Relaxed structures: GeO2

Biaxial strain was applied to GeO2 in the (001) plane. Positive strain is tensile. The atoms and the rest of the lattice relaxed, so that the only stress is the imposed one.

GeO2 (P42/mnm), -0.5% biaxial strain in the (001) plane, relaxed in r2SCAN (VASP):
{"group": "P4_2/mnm", "cell": {"a": 4.4, "c": 2.897}, "sites": [["Ge", "2a", 0, 0, 0], ["O", "4f", 0.1946, 0.8054, 0.5]]}

GeO2 (P42/mnm), +0.5% biaxial strain in the (001) plane, relaxed in r2SCAN (VASP):
{"group": "P4_2/mnm", "cell": {"a": 4.444, "c": 2.879}, "sites": [["Ge", "2a", 0, 0, 0], ["O", "4f", 0.194, 0.806, 0.5]]}

GeO2 (P42/mnm), +1% biaxial strain in the (001) plane, relaxed in r2SCAN (VASP):
{"group": "P4_2/mnm", "cell": {"a": 4.466, "c": 2.87}, "sites": [["Ge", "2a", 0, 0, 0], ["O", "4f", 0.1936, 0.8064, 0.5]]}

GeO2 (P42/mnm), +1% biaxial strain in the (001) plane, other dimensions held, relaxed in r2SCAN (VASP):
{"group": "P4_2/mnm", "cell": {"a": 4.466, "c": 2.888}, "sites": [["Ge", "2a", 0, 0, 0], ["O", "4f", 0.1935, 0.8065, 0.5]]}
